Computed properties of Ta2VPd12 (I4/m)

This crystal was built from VPt4 (I4/m) by replacing Pt by Pd, then replacing 66.7% of the V by W in an ordered pattern, then replacing W by Ta.

Structure relaxed by r2SCAN in the program VASP. Relaxed separately: PBEsol (GPAW) and the machine-learned potential SevenNet-0.

Computing times, on virtual CPUs of a shared Intel Xeon server
Method | k-points | One run
r2SCAN (VASP) | 6×6×6 | not given
r2SCAN (GPAW) | 6×6×6 | 42 min on 8 CPUs
PBEsol (GPAW) | 6×6×6 | 3.6 min on 8 CPUs
mBEEF (VASP) | 6×6×6 | not given
SevenNet-0 | n/a | under 1 s on 1 CPU
One run is the wall time to compute the 15-atom cell from scratch, at fixed geometry with those k-points, plus any analysis of its bands, orbitals and charges, which differs between methods.

The density of states is a broadened average over interpolated bands, and can be 20% or more from the value at the Fermi level itself.

The crystal is tetragonal (I4/m). Its primitive cell in extended XYZ format, in Å:
15
Lattice="-6.2564 0 0 0 -6.2564 0 -3.1282 3.1282 5.7543" pbc="T T T"
Ta -3.128 -3.128 5.751
Ta -3.128 -3.128 1.921
V -6.256 0 3.836
Pd -6.875 -1.846 5.747
Pd -6.875 -1.846 1.926
Pd -3.775 1.275 3.836
Pd -5.638 -4.41 1.926
Pd -2.481 -1.275 3.836
Pd -5.638 1.846 5.747
Pd -8.103 0.618 5.747
Pd -1.846 0.618 1.926
Pd -4.981 -2.481 3.836
Pd -4.41 -0.618 1.926
Pd -7.532 -3.775 3.836
Pd -4.41 -0.618 5.747

Property | r2SCAN | PBEsol | SevenNet-0
Formation energy (eV/atom) | −0.336 | −0.352 | −0.380
Volume per atom (Å³) | 15.02 | 14.70 | 15.41
Bulk modulus (GPa) | n/a | n/a | 181
Density of states within 0.4 eV of E_F (states/eV per atom) | 0.79 | 0.87 | n/a

It has no band gap in r2SCAN.

At 0 K, SevenNet-0 finds it unstable, with imaginary vibration at the zone centre (down to 28i cm⁻¹).